Relaxed structures: CoNi4Si10

Hydrostatic pressure was applied to CoNi4Si10. The atoms and the lattice relaxed at each pressure.

CoNi4Si10 (R-3m), relaxed in LAK (VASP):
{"group": "R-3m", "cell": {"a": 3.812, "c": 46.701}, "sites": [["Co", "3a", 0, 0, 0], ["Ni", "6c", 0, 0, 0.2], ["Ni", "6c", 0, 0, 0.4001], ["Si", "6c", 0, 0, 0.0487], ["Si", "6c", 0, 0, 0.1499], ["Si", "6c", 0, 0, 0.2506], ["Si", "6c", 0, 0, 0.349], ["Si", "6c", 0, 0, 0.4497]]}

CoNi4Si10 (R-3m), relaxed in PBE (SIESTA):
{"group": "R-3m", "cell": {"a": 3.84, "c": 47.047}, "sites": [["Co", "3a", 0, 0, 0], ["Ni", "6c", 0, 0, 0.2001], ["Ni", "6c", 0, 0, 0.4], ["Si", "6c", 0, 0, 0.0487], ["Si", "6c", 0, 0, 0.1499], ["Si", "6c", 0, 0, 0.2506], ["Si", "6c", 0, 0, 0.349], ["Si", "6c", 0, 0, 0.4497]]}

CoNi4Si10 (R-3m), at 3 GPa, relaxed in PBEsol (VASP):
{"group": "R-3m", "cell": {"a": 3.771, "c": 46.175}, "sites": [["Co", "3a", 0, 0, 0], ["Ni", "6c", 0, 0, 0.2001], ["Ni", "6c", 0, 0, 0.4001], ["Si", "6c", 0, 0, 0.0488], ["Si", "6c", 0, 0, 0.1499], ["Si", "6c", 0, 0, 0.2506], ["Si", "6c", 0, 0, 0.349], ["Si", "6c", 0, 0, 0.4497]]}

CoNi4Si10 (R-3m), at 3 GPa, relaxed in PBE (SIESTA):
{"group": "R-3m", "cell": {"a": 3.816, "c": 46.747}, "sites": [["Co", "3a", 0, 0, 0], ["Ni", "6c", 0, 0, 0.2001], ["Ni", "6c", 0, 0, 0.4], ["Si", "6c", 0, 0, 0.0488], ["Si", "6c", 0, 0, 0.1499], ["Si", "6c", 0, 0, 0.2506], ["Si", "6c", 0, 0, 0.349], ["Si", "6c", 0, 0, 0.4497]]}

CoNi4Si10 (R-3m), at 6 GPa, relaxed in PBEsol (VASP):
{"group": "R-3m", "cell": {"a": 3.75, "c": 45.926}, "sites": [["Co", "3a", 0, 0, 0], ["Ni", "6c", 0, 0, 0.2001], ["Ni", "6c", 0, 0, 0.4001], ["Si", "6c", 0, 0, 0.0488], ["Si", "6c", 0, 0, 0.1499], ["Si", "6c", 0, 0, 0.2506], ["Si", "6c", 0, 0, 0.349], ["Si", "6c", 0, 0, 0.4498]]}

CoNi4Si10 (R-3m), at 6 GPa, relaxed in PBE (SIESTA):
{"group": "R-3m", "cell": {"a": 3.793, "c": 46.473}, "sites": [["Co", "3a", 0, 0, 0], ["Ni", "6c", 0, 0, 0.2001], ["Ni", "6c", 0, 0, 0.4], ["Si", "6c", 0, 0, 0.0488], ["Si", "6c", 0, 0, 0.1499], ["Si", "6c", 0, 0, 0.2506], ["Si", "6c", 0, 0, 0.349], ["Si", "6c", 0, 0, 0.4497]]}

CoNi4Si10 (R-3m), at 9 GPa, relaxed in PBEsol (VASP):
{"group": "R-3m", "cell": {"a": 3.732, "c": 45.695}, "sites": [["Co", "3a", 0, 0, 0], ["Ni", "6c", 0, 0, 0.2], ["Ni", "6c", 0, 0, 0.4001], ["Si", "6c", 0, 0, 0.0488], ["Si", "6c", 0, 0, 0.1499], ["Si", "6c", 0, 0, 0.2505], ["Si", "6c", 0, 0, 0.3491], ["Si", "6c", 0, 0, 0.4498]]}

CoNi4Si10 (R-3m), at 9 GPa, relaxed in LAK (VASP):
{"group": "R-3m", "cell": {"a": 3.75, "c": 45.953}, "sites": [["Co", "3a", 0, 0, 0], ["Ni", "6c", 0, 0, 0.2], ["Ni", "6c", 0, 0, 0.4002], ["Si", "6c", 0, 0, 0.0487], ["Si", "6c", 0, 0, 0.1499], ["Si", "6c", 0, 0, 0.2505], ["Si", "6c", 0, 0, 0.3491], ["Si", "6c", 0, 0, 0.4498]]}

CoNi4Si10 (R-3m), at 9 GPa, relaxed in PBE (SIESTA):
{"group": "R-3m", "cell": {"a": 3.773, "c": 46.207}, "sites": [["Co", "3a", 0, 0, 0], ["Ni", "6c", 0, 0, 0.2001], ["Ni", "6c", 0, 0, 0.4001], ["Si", "6c", 0, 0, 0.0488], ["Si", "6c", 0, 0, 0.1499], ["Si", "6c", 0, 0, 0.2505], ["Si", "6c", 0, 0, 0.3491], ["Si", "6c", 0, 0, 0.4498]]}
